Relaxed structures: KHgC2N2I

In KHgC2N2I, one Hg atom in 6 was replaced by Al, Ga or In. All runs used one cell of 42 atoms, in which the atoms and the lattice relaxed.

Al substituting for Hg in KHgC2N2I (Cmcm), 1 in 6, relaxed in r2SCAN:
{"group": "C2/m", "cell": {"a": 16.278, "b": 12.762, "c": 9.836, "beta": 91.93}, "sites": [["Al", "2a", 0, 0, 0], ["C", "4i", 0.1145, 0, 0.9399], ["C", "4i", 0.121, 0, 0.5485], ["C", "8j", 0.1198, 0.3523, 0.9446], ["C", "8j", 0.1201, 0.3085, 0.5587], ["Hg", "2c", 0, 0, 0.5], ["Hg", "4g", 0, 0.3562, 0], ["Hg", "4h", 0, 0.2992, 0.5], ["I", "4i", 0.0555, 0.5, 0.2761], ["I", "8j", 0.0449, 0.1517, 0.2016], ["K", "4i", 0.2431, 0, 0.27], ["K", "8j", 0.2388, 0.337, 0.2332], ["N", "4i", 0.1817, 0, 0.9046], ["N", "4i", 0.1909, 0, 0.5778], ["N", "8j", 0.1878, 0.3452, 0.9147], ["N", "8j", 0.1884, 0.316, 0.5943]]}

Al substituting for Hg in KHgC2N2I (Cmcm), 1 in 6, relaxed in PBEsol:
{"group": "C2/m", "cell": {"a": 16.354, "b": 12.811, "c": 9.502, "beta": 91.48}, "sites": [["Al", "2a", 0, 0, 0], ["C", "4i", 0.1151, 0, 0.942], ["C", "4i", 0.1204, 0, 0.5464], ["C", "8j", 0.1191, 0.347, 0.9469], ["C", "8j", 0.1192, 0.3175, 0.5567], ["Hg", "2c", 0, 0, 0.5], ["Hg", "4g", 0, 0.3497, 0], ["Hg", "4h", 0, 0.3191, 0.5], ["I", "4i", 0.0537, 0.5, 0.2718], ["I", "8j", 0.0408, 0.1498, 0.2083], ["K", "4i", 0.2399, 0, 0.2573], ["K", "8j", 0.2408, 0.3367, 0.2389], ["N", "4i", 0.1832, 0, 0.9077], ["N", "4i", 0.1904, 0, 0.5751], ["N", "8j", 0.1878, 0.3421, 0.9173], ["N", "8j", 0.1882, 0.3212, 0.5913]]}

Ga substituting for Hg in KHgC2N2I (Cmcm), 1 in 6, relaxed in r2SCAN:
42
Lattice="0.0006 -0.0186 -9.8312 6.673 7.9427 0.0121 6.6733 -7.9429 -0.0129" pbc="T T T"
Ga 1.459 -0.014 -9.826
Hg 4.415 -0.015 -9.827
Hg 8.874 -0.016 -9.827
C 7.043 6.331 -9.351
C 4.484 -1.987 -9.31
C 8.789 -1.99 -9.331
N 8.734 -3.117 -9.072
N 4.433 -3.114 -9.042
N 6.645 5.285 -9.043
K 4.455 3.985 -7.588
K 6.589 -4.259 -7.443
I 11.013 0.792 -7.398
I 6.583 0.9 -7.373
K 8.836 3.824 -7.365
I 2.129 0.739 -7.19
N 4.429 -3.051 -5.865
N 8.835 -3.057 -5.873
N 6.572 4.883 -5.823
C 4.516 -1.952 -5.511
C 8.851 -1.953 -5.522
C 6.45 5.982 -5.48
Hg 4.637 -0.005 -4.911
Hg 8.907 -0.006 -4.911
Hg 12.998 -0.007 -4.911
C 6.448 -5.996 -4.342
C 4.518 1.942 -4.311
C 8.85 1.94 -4.3
N 6.57 -4.896 -4
N 4.432 3.04 -3.955
N 8.834 3.044 -3.949
I 2.128 -0.75 -2.631
K 8.835 -3.837 -2.459
I 6.582 -0.912 -2.45
I 11.012 -0.807 -2.424
K 6.589 4.247 -2.377
K 4.455 -3.995 -2.238
N 6.642 -5.298 -0.78
N 4.431 3.103 -0.778
N 8.737 3.104 -0.75
C 7.042 -6.342 -0.471
C 4.483 1.976 -0.512
C 8.791 1.976 -0.492

Ga substituting for Hg in KHgC2N2I (Cmcm), 1 in 6, relaxed in PBEsol:
42
Lattice="0.0001 -0.0039 -9.7261 6.52 7.9929 0.0003 6.5202 -7.9931 -0.0004" pbc="T T T"
Ga 1.386 0 -9.72
Hg 4.339 -0.001 -9.721
Hg 8.695 -0.001 -9.721
C 6.832 6.388 -9.272
C 4.379 -1.958 -9.208
C 8.602 -1.963 -9.236
N 8.544 -3.096 -8.971
N 6.461 5.325 -8.964
N 4.327 -3.088 -8.926
K 4.355 3.975 -7.51
K 6.445 -4.292 -7.369
I 10.759 0.815 -7.31
I 6.432 0.893 -7.3
K 8.64 3.837 -7.286
I 2.08 0.704 -7.111
N 4.34 -3.041 -5.803
N 8.63 -3.041 -5.825
N 6.416 4.951 -5.798
C 8.649 -1.932 -5.467
C 4.422 -1.935 -5.444
C 6.301 6.054 -5.442
Hg 4.544 0.002 -4.859
Hg 8.716 0.001 -4.858
Hg 12.713 0.001 -4.859
C 6.302 -6.052 -4.275
C 4.422 1.938 -4.273
C 8.649 1.934 -4.249
N 6.417 -4.948 -3.919
N 4.341 3.043 -3.913
N 8.629 3.044 -3.893
I 2.08 -0.701 -2.604
K 8.639 -3.835 -2.43
I 6.431 -0.89 -2.417
I 10.758 -0.814 -2.407
K 6.444 4.294 -2.347
K 4.353 -3.972 -2.204
N 6.461 -5.323 -0.753
N 4.326 3.091 -0.79
N 8.547 3.098 -0.747
C 4.379 1.96 -0.508
C 8.604 1.965 -0.481
C 6.832 -6.386 -0.443

In substituting for Hg in KHgC2N2I (Cmcm), 1 in 6, relaxed in r2SCAN:
{"group": "C2/m", "cell": {"a": 16.564, "b": 13.372, "c": 9.452, "beta": 90.95}, "sites": [["C", "4i", 0.1205, 0, 0.5471], ["C", "4i", 0.1391, 0, 0.9187], ["C", "8j", 0.1181, 0.3345, 0.9428], ["C", "8j", 0.1195, 0.3253, 0.5536], ["Hg", "2c", 0, 0, 0.5], ["Hg", "4g", 0, 0.3374, 0], ["Hg", "4h", 0, 0.3273, 0.5], ["I", "4i", 0.0517, 0.5, 0.2612], ["I", "8j", 0.0513, 0.1586, 0.233], ["In", "2a", 0, 0, 0], ["K", "4i", 0.2434, 0, 0.2386], ["K", "8j", 0.2388, 0.335, 0.2485], ["N", "4i", 0.1894, 0, 0.5701], ["N", "4i", 0.2095, 0, 0.9216], ["N", "8j", 0.1853, 0.3288, 0.9119], ["N", "8j", 0.1878, 0.3274, 0.5818]]}

In substituting for Hg in KHgC2N2I (Cmcm), 1 in 6, relaxed in PBEsol:
{"group": "C2/m", "cell": {"a": 16.459, "b": 12.84, "c": 9.568, "beta": 91.31}, "sites": [["C", "4i", 0.1201, 0, 0.5457], ["C", "4i", 0.1319, 0, 0.9346], ["C", "8j", 0.1179, 0.3425, 0.9445], ["C", "8j", 0.119, 0.3209, 0.5545], ["Hg", "2c", 0, 0, 0.5], ["Hg", "4g", 0, 0.3473, 0], ["Hg", "4h", 0, 0.3236, 0.5], ["I", "4i", 0.0506, 0.5, 0.2682], ["I", "8j", 0.0447, 0.1575, 0.2241], ["In", "2a", 0, 0, 0], ["K", "4i", 0.2417, 0, 0.2525], ["K", "8j", 0.2363, 0.3335, 0.2471], ["N", "4i", 0.1897, 0, 0.5723], ["N", "4i", 0.2004, 0, 0.9049], ["N", "8j", 0.1856, 0.337, 0.9114], ["N", "8j", 0.1877, 0.3242, 0.5869]]}
